LiMnNbO4 (Imma)

LiMnNbO4 was modelled from LiFeNbO4 (Imma) by replacing Fe by Mn.

Quantum ESPRESSO relaxed the cell in LDA, with GBRV 1.5 ultrasoft LDA pseudopotentials, cutoffs of 40 Ry for the orbitals and 320 Ry for the density, and Gaussian smearing of 0.1 eV. A copy was also relaxed with the machine-learned potential MACE-MPA-0.

Computing times, on virtual CPUs of a shared server
Method | k-points | One run
LDA (Quantum ESPRESSO) | 7×7×7 | 2.5 min on 16 CPUs
r2SCAN (VASP) | 7×7×7 | not given
MACE-MPA-0 | n/a | under 1 s on 1 CPU
One run is the wall time to compute the 14-atom cell from scratch, at fixed geometry with those k-points, plus any analysis of its bands, orbitals and charges, which differs between methods.

A machine-learned potential finds that this structure, once disturbed, distorts and gains at least 11 meV per atom. LDA often misses the gap of magnetic compounds like this one. The formation energy's elemental references include antiferromagnetic fcc Mn. Bulk LiMnNbO4 was computed with parallel spins. At its relaxed geometry under LDA, one antiparallel start ends about 30 meV per magnetic atom lower, so the moment, gap and stability given are not the ground state's.

The crystal is orthorhombic (Imma). Its primitive cell in extended XYZ format, in Å:
14
Lattice="-2.8489 4.3846 3.0147 2.8489 4.3846 -3.0147 -2.8489 -4.3846 -3.0147" pbc="T T T"
Li -1.424 -0.937 -3.015
Li -1.424 5.321 0
O 1.424 4.56 -1.701
O -1.424 0.175 -1.314
O -1.424 4.209 -1.701
O -4.273 -0.175 -1.314
O -0.113 2.267 0
O -2.736 2.267 0
O -2.736 2.117 -3.015
O -0.113 2.117 -3.015
Mn -2.849 0 0
Mn 0 0 0
Nb -1.424 2.192 1.507
Nb -1.424 2.192 -1.507

At 0 K, MACE-MPA-0 finds it unstable, with imaginary vibration at the zone centre (down to 116i cm⁻¹).

Property | Method and value
Formation energy (eV/atom) | LDA gives −2.383
Spin moment per atom (μB) | LDA gives 0.52
Volume per atom (Å³) | LDA gives 10.76, MACE-MPA-0 gives 12.83
Bulk modulus (GPa) | MACE-MPA-0 gives 84

It has no band gap in LDA, and the states at the Fermi level are mainly Nb d and Mn d. Local-orbital revPBE in the program SIESTA disagrees on the spin moment per atom, giving 0.71 μB.

A sample of this composition has been made, with a cell that fits P4322 (Shukaev et al., 2007).